Relaxed structures: Ag2CuAl

Films of Ag2CuAl with (11-20) faces were cut to different thicknesses. Each has the bulk's composition, and bare surfaces. The in-plane lattice was held at the bulk's, and all atoms relaxed.

Ag2CuAl (P3m1), relaxed in PBEsol (VASP):
{"group": "P3m1", "cell": {"a": 2.83, "c": 8.67}, "sites": [["Ag", "1b", "1/3", "2/3", 0.988], ["Ag", "1c", "2/3", "1/3", 0.265], ["Al", "1a", 0, 0, 0.7341], ["Cu", "1b", "1/3", "2/3", 0.5129]]}

The (11-20) surface of Ag2CuAl (P3m1), 4.2 Å film, relaxed in PBEsol (VASP):
12
Lattice="8.6705 0 0 0 4.9017 0 0 0 15.8304" pbc="T T F"
Al 2.307 4.032 6.442
Ag 6.358 0.855 6.548
Ag 0.15 2.482 6.498
Cu 4.207 2.48 6.732
Ag 0.07 0.023 7.915
Al 2.243 1.514 7.915
Ag 6.438 3.287 7.915
Cu 4.221 4.889 7.915
Cu 4.207 2.48 9.098
Ag 6.358 0.855 9.283
Ag 0.15 2.482 9.333
Al 2.307 4.032 9.388

The (11-20) surface of Ag2CuAl (P3m1), 5.7 Å film, relaxed in PBEsol (VASP):
16
Lattice="8.6705 0 0 0 4.9017 0 0 0 17.2456" pbc="T T F"
Ag 6.38 0.936 6.584
Ag 0.083 2.475 6.55
Al 2.291 3.931 6.624
Cu 4.248 2.479 6.961
Ag 0.101 0.018 7.803
Cu 4.228 0.011 7.819
Al 2.239 1.48 7.793
Ag 6.441 3.374 7.886
Ag 6.441 0.923 9.36
Ag 0.101 2.469 9.442
Cu 4.228 2.462 9.427
Al 2.239 3.931 9.453
Cu 4.248 0.028 10.285
Al 2.291 1.48 10.622
Ag 0.083 0.024 10.695
Ag 6.38 3.387 10.661

The (11-20) surface of Ag2CuAl (P3m1), 7.1 Å film, relaxed in PBEsol (VASP):
20
Lattice="8.6705 0 0 0 4.9017 0 0 0 18.6608" pbc="T T F"
Ag 0.112 2.47 6.49
Al 2.316 3.995 6.496
Ag 6.342 0.898 6.579
Cu 4.23 2.51 6.899
Ag 0.097 0.009 7.81
Al 2.239 1.53 7.835
Ag 6.442 3.331 7.895
Cu 4.219 0.002 7.964
Ag 6.414 0.851 9.33
Cu 4.213 2.42 9.33
Ag 0.13 2.461 9.33
Al 2.276 3.994 9.33
Cu 4.219 0.002 10.697
Al 2.239 1.53 10.826
Ag 6.442 3.331 10.766
Ag 0.097 0.009 10.851
Cu 4.23 2.51 11.761
Ag 6.342 0.898 12.082
Ag 0.112 2.47 12.171
Al 2.316 3.995 12.165

The (11-20) surface of Ag2CuAl (P3m1), 8.5 Å film, relaxed in PBEsol (VASP):
24
Lattice="8.6705 0 0 0 4.9017 0 0 0 20.076" pbc="T T F"
Ag 0.112 2.479 6.464
Al 2.321 3.99 6.472
Ag 6.332 0.908 6.572
Cu 4.219 2.521 6.99
Ag 0.093 0.018 7.768
Al 2.227 1.533 7.869
Ag 6.45 3.333 7.888
Cu 4.218 0.026 7.963
Ag 6.418 0.841 9.344
Ag 0.114 2.461 9.347
Al 2.282 3.992 9.313
Cu 4.232 2.408 9.47
Cu 4.232 4.859 10.606
Ag 0.114 0.01 10.729
Ag 6.418 3.292 10.733
Al 2.282 1.541 10.763
Cu 4.218 2.477 12.113
Ag 6.45 0.882 12.188
Al 2.227 3.984 12.207
Ag 0.093 2.468 12.308
Cu 4.219 0.07 13.086
Ag 6.332 3.359 13.504
Ag 0.112 0.028 13.612
Al 2.321 1.539 13.604
